Relaxed structures: FeGaO3

In FeGaO3, every Ga atom was replaced by Sc or In. Each began in the structure of FeGaO3, and the atoms and the lattice relaxed within its symmetry.

FeGaO3 (R32), spin-polarized, relaxed in PBEsol:
{"group": "R32", "cell": {"a": 4.998, "c": 13.551}, "sites": [["Fe", "6c", 0, 0, 0.3925], ["Ga", "6c", 0, 0, 0.1072], ["O", "9d", 0, 0.3048, 0], ["O", "9e", 0, 0.6929, 0.5]]}

FeScO3 (R32), spin-polarized, relaxed in PBEsol:
{"group": "R32", "cell": {"a": 5.125, "c": 14.051}, "sites": [["Fe", "6c", 0, 0, 0.394], ["O", "9d", 0, 0.3183, 0], ["O", "9e", 0, 0.7066, 0.5], ["Sc", "6c", 0, 0, 0.1062]]}

FeInO3 (R32), spin-polarized, relaxed in PBEsol:
{"group": "R32", "cell": {"a": 5.274, "c": 14.041}, "sites": [["Fe", "6c", 0, 0, 0.3921], ["In", "6c", 0, 0, 0.1084], ["O", "9d", 0, 0.3253, 0], ["O", "9e", 0, 0.7206, 0.5]]}

FeScO3 (R32), held on the lattice of FeGaO3, spin-polarized, relaxed in PBEsol:
{"group": "R32", "cell": {"a": 4.998, "c": 13.551}, "sites": [["Fe", "6c", 0, 0, 0.394], ["O", "9d", 0, 0.3193, 0], ["O", "9e", 0, 0.709, 0.5], ["Sc", "6c", 0, 0, 0.1063]]}
